Computed properties of RbScTi2O6 (I-42m)

RbScTi2O6 was modelled from KScRu2O6 (I-42m; itself made from SrRuO3 by substitution) by replacing K by Rb, then replacing Ru by Ti.

We optimised the atoms and lattice with plane-wave PBEsol in VASP, keeping the symmetry. For comparison we relaxed it with the machine-learned potential MACE-MPA-0.

Computing times, on virtual CPUs of a shared server
Method | k-points | One run
PBEsol (VASP) | 8×8×8 | 4.4 min on 1 CPU
MACE-MPA-0 | n/a | under 1 s on 1 CPU
One run is the wall time to compute the 10-atom cell from scratch, at fixed geometry with those k-points, plus any analysis of its bands, orbitals and charges, which differs between methods.

A machine-learned potential finds that this structure, once disturbed, distorts and gains at least 98 meV per atom.

The crystal is tetragonal (I-42m). Its primitive cell in extended XYZ format, in Å:
10
Lattice="-2.6731 2.6731 3.9161 2.6731 -2.6731 3.9161 2.6731 2.6731 -3.9161" pbc="T T T"
O 1.695 1.695 -2.281
O 0.978 -0.978 6.197
O -0.978 0.978 6.197
O 0.978 0.978 1.635
O 2.673 0 0
O 0 2.673 0
Rb 0 0 3.916
Sc 0 0 0
Ti 0 2.673 1.958
Ti 2.673 0 1.958

Sc has 4 O at 2.14 Å; Ti has 6 O at 1.96 to 1.98 Å.

At 0 K, MACE-MPA-0 finds it unstable, with imaginary vibration at the zone centre (down to 220i cm⁻¹).

Property | PBEsol | MACE-MPA-0
Band gap (eV) | 1.95 | n/a
Formation energy (eV/atom) | −2.914 | −2.908
Volume per atom (Å³) | 11.19 | 11.55
Harmonic-mean electron mass (m_e) | 1.284 | n/a
Harmonic-mean hole mass (m_e) | 1.07 | n/a

In PBEsol the gap is direct; the valence edge is mainly O p; the conduction edge is mainly Ti d.